Relaxed structures: HgPtCl6

Sheets with different numbers of (010) layers were taken from layered HgPtCl6, stacked as in the bulk. Indices refer to the conventional cell of the ordered crystal (C2/m). Each sheet stands free in vacuum, and its atoms and in-plane lattice relaxed.

HgPtCl6 (C2/m), relaxed in rVV10 (our DFT code):
{"group": "C2/m", "cell": {"a": 6.508, "b": 10.181, "c": 6.377, "beta": 109.12}, "sites": [["Cl", "4i", 0.2305, 0.5, 0.2781], ["Cl", "8j", 0.2179, 0.3357, 0.7309], ["Hg", "2a", 0, 0, 0], ["Pt", "2d", 0, 0.5, 0.5]]}

HgPtCl6 (C2/m), relaxed in r2SCAN+D3(BJ) (our DFT code):
{"group": "C2/m", "cell": {"a": 6.399, "b": 10.349, "c": 6.288, "beta": 109.18}, "sites": [["Cl", "4i", 0.2293, 0.5, 0.278], ["Cl", "8j", 0.2191, 0.3416, 0.7301], ["Hg", "2a", 0, 0, 0], ["Pt", "2d", 0, 0.5, 0.5]]}

HgPtCl6 (C2/m), relaxed in SCAN+rVV10 (VASP):
{"group": "C2/m", "cell": {"a": 6.387, "b": 10.233, "c": 6.276, "beta": 109.26}, "sites": [["Cl", "4i", 0.2294, 0.5, 0.2798], ["Cl", "8j", 0.2177, 0.3403, 0.7294], ["Hg", "2a", 0, 0, 0], ["Pt", "2d", 0, 0.5, 0.5]]}

A sheet of HgPtCl6 (C2/m), 1 layer, unstable to distortion according to a learned potential, relaxed in HSE06+D3 (VASP):
8
Lattice="6.3746 0.0022 0 -2.1284 6.0088 0 0 0 16.3462" pbc="T T F"
Cl 1.175 1.663 6.546
Cl 3.072 4.348 6.546
Hg 0 0 8.173
Cl 4.016 1.668 8.173
Pt 2.123 3.006 8.173
Cl 0.23 4.343 8.173
Cl 1.175 1.663 9.801
Cl 3.072 4.348 9.801

A sheet of HgPtCl6 (C2/m), 1 layer, unstable to distortion according to a learned potential, relaxed in rVV10 (our DFT code):
8
Lattice="6.4214 0.0466 0 -2.1022 6.0675 0 0 0 16.3462" pbc="T T F"
Cl 1.195 1.692 6.503
Cl 3.124 4.422 6.503
Hg 0 0 8.173
Cl 4.101 1.685 8.173
Pt 2.16 3.057 8.173
Cl 0.218 4.429 8.173
Cl 1.195 1.692 9.843
Cl 3.124 4.422 9.843

A sheet of HgPtCl6 (C2/m), 1 layer, unstable to distortion according to a learned potential, relaxed in r2SCAN+D3(BJ) (our DFT code):
8
Lattice="6.3307 0.0347 0 -2.0831 5.9783 0 0 0 16.3462" pbc="T T F"
Cl 1.173 1.661 6.532
Cl 3.075 4.352 6.532
Hg 0 0 8.173
Cl 4.032 1.659 8.173
Pt 2.124 3.006 8.173
Cl 0.216 4.354 8.173
Cl 1.173 1.661 9.814
Cl 3.075 4.352 9.814

A sheet of HgPtCl6 (C2/m), 1 layer, unstable to distortion according to a learned potential, relaxed in SCAN+rVV10 (VASP):
8
Lattice="6.3085 0.0382 0 -2.0723 5.9585 0 0 0 16.3462" pbc="T T F"
Cl 1.175 1.664 6.539
Cl 3.061 4.333 6.539
Hg 0 0 8.173
Cl 4.016 1.657 8.173
Pt 2.118 2.998 8.173
Cl 0.22 4.339 8.173
Cl 1.175 1.664 9.807
Cl 3.061 4.333 9.807

A sheet of HgPtCl6 (C2/m), 2 layers, relaxed in HSE06+D3 (VASP):
16
Lattice="6.3691 -0.0185 0 -2.1465 6.0397 0 0 0 21.4366" pbc="T T F"
Cl 1.151 1.672 6.402
Cl 3.071 4.349 6.402
Hg 0 0 8.041
Cl 3.992 1.657 8.025
Pt 2.111 3.011 8.027
Cl 0.23 4.364 8.025
Cl 1.146 1.679 9.653
Cl 3.076 4.342 9.653
Cl 4.15 1.322 11.783
Cl 0.073 4.699 11.783
Pt 3.185 -0.009 13.409
Cl 1.304 1.344 13.412
Hg -1.073 3.02 13.395
Cl 2.919 4.677 13.412
Cl 4.145 1.329 15.035
Cl 0.078 4.692 15.035

A sheet of HgPtCl6 (C2/m), 2 layers, relaxed in rVV10 (our DFT code):
16
Lattice="6.399 0.0216 0 -2.1184 6.1117 0 0 0 21.4366" pbc="T T F"
Cl 1.153 1.706 6.5
Cl 3.128 4.427 6.5
Cl 4.061 1.666 8.146
Cl 0.22 4.467 8.146
Hg 0 0 8.195
Pt 2.14 3.067 8.166
Cl 1.146 1.728 9.843
Cl 3.134 4.405 9.843
Cl 4.193 1.349 11.593
Cl 0.087 4.784 11.593
Hg -1.059 3.056 13.242
Pt 3.2 0.011 13.271
Cl 1.279 1.411 13.29
Cl 3.002 4.722 13.29
Cl 4.187 1.371 14.936
Cl 0.093 4.762 14.936

A sheet of HgPtCl6 (C2/m), 2 layers, relaxed in r2SCAN+D3(BJ) (our DFT code):
16
Lattice="6.3091 0.0164 0 -2.0933 6.0141 0 0 0 21.4366" pbc="T T F"
Cl 1.139 1.673 6.484
Cl 3.076 4.357 6.484
Hg 0 0 8.144
Cl 3.999 1.645 8.11
Pt 2.108 3.015 8.121
Cl 0.217 4.385 8.11
Cl 1.134 1.69 9.764
Cl 3.082 4.341 9.764
Cl 4.129 1.334 11.673
Cl 0.087 4.697 11.673
Pt 3.155 0.008 13.316
Cl 1.264 1.378 13.326
Hg -1.047 3.007 13.292
Cl 2.952 4.652 13.326
Cl 4.123 1.35 14.953
Cl 0.093 4.68 14.953

A sheet of HgPtCl6 (C2/m), 2 layers, relaxed in SCAN+rVV10 (VASP):
16
Lattice="6.2836 0.0076 0 -2.093 6.0114 0 0 0 21.4366" pbc="T T F"
Cl 1.117 1.693 6.514
Cl 3.073 4.327 6.514
Cl 3.958 1.622 8.136
Pt 2.095 3.01 8.145
Cl 0.232 4.397 8.136
Hg 0 0 8.16
Cl 1.109 1.705 9.781
Cl 3.082 4.314 9.781
Cl 4.128 1.308 11.656
Cl 0.062 4.711 11.656
Pt 3.142 0.004 13.291
Cl 1.279 1.391 13.3
Hg -1.047 3.006 13.277
Cl 2.912 4.628 13.3
Cl 4.12 1.321 14.923
Cl 0.071 4.698 14.923

A sheet of HgPtCl6 (C2/m), 3 layers, relaxed in HSE06+D3 (VASP):
24
Lattice="6.3669 -0.0281 0 -2.155 6.0575 0 0 0 26.527" pbc="T T F"
Cl 1.146 1.675 6.299
Cl 3.066 4.354 6.299
Hg 0 0 7.939
Cl 3.986 1.66 7.919
Pt 2.106 3.015 7.923
Cl 0.226 4.37 7.919
Cl 1.141 1.684 9.548
Cl 3.071 4.345 9.548
Cl 4.158 1.315 11.641
Cl 0.054 4.715 11.641
Pt 3.183 -0.014 13.264
Cl 1.311 1.35 13.264
Hg -1.078 3.029 13.264
Cl 2.901 4.679 13.264
Cl 4.158 1.315 14.886
Cl 0.054 4.715 14.886
Cl 1.141 1.684 16.979
Cl 3.071 4.345 16.979
Hg 0 0 18.588
Cl 3.986 1.66 18.608
Pt 2.106 3.015 18.604
Cl 0.226 4.37 18.608
Cl 1.146 1.675 20.228
Cl 3.066 4.354 20.228

A sheet of HgPtCl6 (C2/m), 3 layers, relaxed in rVV10 (our DFT code):
24
Lattice="6.3913 0.0136 0 -2.1234 6.1241 0 0 0 26.527" pbc="T T F"
Cl 1.147 1.708 6.493
Cl 3.121 4.43 6.493
Cl 4.055 1.667 8.14
Cl 0.213 4.47 8.14
Hg 0 0 8.188
Pt 2.134 3.069 8.159
Cl 1.142 1.73 9.837
Cl 3.126 4.408 9.837
Cl 4.205 1.346 11.59
Cl 0.063 4.792 11.59
Pt 3.196 0.007 13.264
Cl 1.288 1.422 13.264
Hg -1.062 3.062 13.264
Cl 2.98 4.716 13.264
Cl 4.205 1.346 14.937
Cl 0.063 4.792 14.937
Cl 1.142 1.73 16.69
Cl 3.126 4.408 16.69
Hg 0 0 18.339
Cl 4.055 1.667 18.387
Pt 2.134 3.069 18.368
Cl 0.213 4.47 18.387
Cl 1.147 1.708 20.034
Cl 3.121 4.43 20.034

A sheet of HgPtCl6 (C2/m), 3 layers, relaxed in r2SCAN+D3(BJ) (our DFT code):
24
Lattice="6.3008 0.0112 0 -2.0954 6.0229 0 0 0 26.527" pbc="T T F"
Cl 1.134 1.675 6.435
Cl 3.071 4.359 6.435
Hg 0 0 8.096
Cl 3.993 1.646 8.06
Pt 2.103 3.017 8.071
Cl 0.213 4.388 8.06
Cl 1.13 1.692 9.715
Cl 3.076 4.343 9.715
Cl 4.137 1.33 11.624
Cl 0.068 4.704 11.624
Pt 3.15 0.006 13.264
Cl 1.27 1.388 13.264
Hg -1.048 3.011 13.264
Cl 2.935 4.646 13.264
Cl 4.137 1.33 14.903
Cl 0.068 4.704 14.903
Cl 1.13 1.692 16.812
Cl 3.076 4.343 16.812
Hg 0 0 18.431
Cl 3.993 1.646 18.467
Pt 2.103 3.017 18.456
Cl 0.213 4.388 18.467
Cl 1.134 1.675 20.092
Cl 3.071 4.359 20.092

A sheet of HgPtCl6 (C2/m), 3 layers, relaxed in SCAN+rVV10 (VASP):
24
Lattice="6.2821 0.0075 0 -2.0927 6.0104 0 0 0 26.527" pbc="T T F"
Cl 1.139 1.678 6.468
Cl 3.05 4.34 6.468
Hg 0 0 8.115
Cl 3.98 1.65 8.096
Pt 2.095 3.009 8.101
Cl 0.21 4.368 8.096
Cl 1.131 1.691 9.738
Cl 3.058 4.327 9.738
Cl 4.132 1.31 11.629
Cl 0.057 4.708 11.629
Pt 3.141 0.004 13.264
Cl 1.282 1.395 13.264
Hg -1.046 3.005 13.264
Cl 2.907 4.623 13.264
Cl 4.132 1.31 14.898
Cl 0.057 4.708 14.898
Cl 1.131 1.691 16.789
Cl 3.058 4.327 16.789
Hg 0 0 18.412
Cl 3.98 1.65 18.431
Pt 2.095 3.009 18.426
Cl 0.21 4.368 18.431
Cl 1.139 1.678 20.059
Cl 3.05 4.34 20.059
